Relaxed structures: Co2Cu

The amount of Fe in Co2Cu was varied, by putting it in place of one Co atom (site 1 of 4) in cells of 36 and 12 atoms. In each cell the atoms and the lattice relaxed.

Co2Cu (P-3m1), spin-polarized, relaxed in PBEsol (VASP):
{"group": "P-3m1", "cell": {"a": 2.462, "c": 24.423}, "sites": [["Co", "2d", "1/3", "2/3", 0.128], ["Co", "2d", "1/3", "2/3", 0.2987], ["Co", "2d", "1/3", "2/3", 0.4599], ["Co", "2d", "1/3", "2/3", 0.622], ["Cu", "2d", "1/3", "2/3", 0.787], ["Cu", "2d", "1/3", "2/3", 0.9569]]}

Fe substituting for Co (site 1 of 4) in Co2Cu (P-3m1), 4.17% Fe, spin-polarized, relaxed in PBEsol (VASP):
{"group": "P31m", "cell": {"a": 4.266, "c": 24.469}, "sites": [["Co", "1a", 0, 0, 0.2989], ["Co", "1a", 0, 0, 0.4602], ["Co", "1a", 0, 0, 0.6219], ["Co", "2b", "1/3", "2/3", 0.1281], ["Co", "2b", "1/3", "2/3", 0.2992], ["Co", "2b", "1/3", "2/3", 0.4602], ["Co", "2b", "1/3", "2/3", 0.6219], ["Co", "3c", 0, 0.3332, 0.3784], ["Co", "3c", 0, 0.3333, 0.7012], ["Co", "3c", 0, 0.3334, 0.8716], ["Co", "3c", 0, 0.3334, 0.5401], ["Cu", "1a", 0, 0, 0.7867], ["Cu", "1a", 0, 0, 0.9566], ["Cu", "2b", "1/3", "2/3", 0.7867], ["Cu", "2b", "1/3", "2/3", 0.9564], ["Cu", "3c", 0, 0.3348, 0.0427], ["Cu", "3c", 0, 0.3348, 0.2135], ["Fe", "1a", 0, 0, 0.128]]}

Fe substituting for Co (site 1 of 4) in Co2Cu (P-3m1), 12.5% Fe, spin-polarized, relaxed in PBEsol (VASP):
12
Lattice="2.4647 0 0 -1.2324 2.1345 0 0 0 24.4942" pbc="T T T"
Cu 1.232 0.712 1.023
Fe 0 1.423 3.135
Cu 1.232 0.712 5.249
Co 0 1.423 7.343
Co 1.232 0.712 9.283
Co 0 1.423 11.281
Co 1.232 0.712 13.237
Co 0 1.423 15.235
Co 1.232 0.712 17.171
Cu 0 1.423 19.262
Co 1.232 0.712 21.337
Cu 0 1.423 23.409
